Relaxed structures: Ti3CoPd2Ge3

A uniaxial stress strained Ti3CoPd2Ge3 along [001]. Positive strain is tensile. Indices refer to the conventional cell of the ordered crystal (Amm2). On the hexagonal axes of the simpler crystal in which Co and Pd aren't told apart, [001] is of the type <11-20>. The atoms and the rest of the lattice relaxed, so that the only stress is the imposed one.

Ti3CoPd2Ge3 (Amm2), -2% uniaxial strain along [001], relaxed in PBE:
{"group": "Amm2", "cell": {"a": 3.779, "b": 11.485, "c": 6.254}, "sites": [["Co", "2b", 0.5, 0, 0.2598], ["Ge", "2a", 0, 0, 0.029], ["Ge", "4e", 0.5, 0.1619, 0.4907], ["Pd", "4e", 0.5, 0.127, 0.8811], ["Ti", "2a", 0, 0, 0.5611], ["Ti", "4d", 0, 0.2108, 0.2033]]}

Ti3CoPd2Ge3 (Amm2), -1% uniaxial strain along [001], relaxed in PBE:
{"group": "Amm2", "cell": {"a": 3.758, "b": 11.468, "c": 6.317}, "sites": [["Co", "2b", 0.5, 0, 0.2599], ["Ge", "2a", 0, 0, 0.0289], ["Ge", "4e", 0.5, 0.162, 0.491], ["Pd", "4e", 0.5, 0.127, 0.8794], ["Ti", "2a", 0, 0, 0.5627], ["Ti", "4d", 0, 0.2101, 0.2038]]}

Ti3CoPd2Ge3 (Amm2), +1% uniaxial strain along [001], relaxed in PBE:
{"group": "Amm2", "cell": {"a": 3.714, "b": 11.442, "c": 6.445}, "sites": [["Co", "2b", 0.5, 0, 0.2613], ["Ge", "2a", 0, 0, 0.0294], ["Ge", "4e", 0.5, 0.1625, 0.4913], ["Pd", "4e", 0.5, 0.1268, 0.8759], ["Ti", "2a", 0, 0, 0.5654], ["Ti", "4d", 0, 0.2086, 0.2047]]}

Ti3CoPd2Ge3 (Amm2), +2% uniaxial strain along [001], relaxed in PBE:
{"group": "Amm2", "cell": {"a": 3.69, "b": 11.433, "c": 6.509}, "sites": [["Co", "2b", 0.5, 0, 0.2626], ["Ge", "2a", 0, 0, 0.0298], ["Ge", "4e", 0.5, 0.1629, 0.4915], ["Pd", "4e", 0.5, 0.1266, 0.8739], ["Ti", "2a", 0, 0, 0.5665], ["Ti", "4d", 0, 0.2079, 0.2051]]}

Ti3CoPd2Ge3 (Amm2), +2% uniaxial strain along [001], other dimensions held, relaxed in PBE:
{"group": "Amm2", "cell": {"a": 3.736, "b": 11.453, "c": 6.509}, "sites": [["Co", "2b", 0.5, 0, 0.2617], ["Ge", "2a", 0, 0, 0.0298], ["Ge", "4e", 0.5, 0.1627, 0.4915], ["Pd", "4e", 0.5, 0.1266, 0.8749], ["Ti", "2a", 0, 0, 0.5648], ["Ti", "4d", 0, 0.2085, 0.2055]]}
